Trigonal TiRuCN from first principles

TiRuCN was derived from TiNbCN (P3m1; itself made from NbN by substitution) by replacing Nb by Ru.

Method
The geometry is from PBEsol (VASP, 520 eV cutoff) under symmetry constraints. Values from the machine-learned potential PET-OMat-S follow a separate relaxation.

Computing times, on virtual CPUs of a shared server
Method | k-points | One run
PBEsol (VASP) | 14×14×7 | not given
r2SCAN (Quantum ESPRESSO) | 14×14×7 | 6 min on 2 CPUs
PET-OMat-S | n/a | under 1 s on 1 CPU
One run is the wall time to compute the 4-atom cell from scratch, at fixed geometry with those k-points, plus any analysis of its bands, orbitals and charges, which differs between methods.

A machine-learned potential finds that this structure, once disturbed, distorts and gains at least 338 meV per atom. The density of states is a broadened average over interpolated bands, and can be 20% or more from the value at the Fermi level itself. The formation energy's elemental references include diamond-cubic C. The Fermi velocity is from interpolated bands, which at times puts it 10 to 20% too low.

Properties
Method | Formation energy (eV/atom) | Volume per atom (Å³) | Density of states at E_F (states/eV per atom) | Mean Fermi velocity (10⁵ m/s)
PBEsol | −0.319 | 9.81 | 0.47 | 2.9
PET-OMat-S | −0.200 | 10.17 | n/a | n/a

It has no band gap in PBEsol, and the states at the Fermi level are mainly Ru d and Ti d.

Stability
At 0 K, PET-OMat-S finds it unstable, with imaginary vibration at the zone centre (down to 78i cm⁻¹).

Structure
Trigonal, P3m1 (No. 156), with a = 2.854 Å, c = 5.564 Å
C 1b (1/3, 2/3, 0.014)
N 1b (1/3, 2/3, 0.525)
Ti 1c (2/3, 1/3, 0.729)
Ru 1c (2/3, 1/3, 0.232)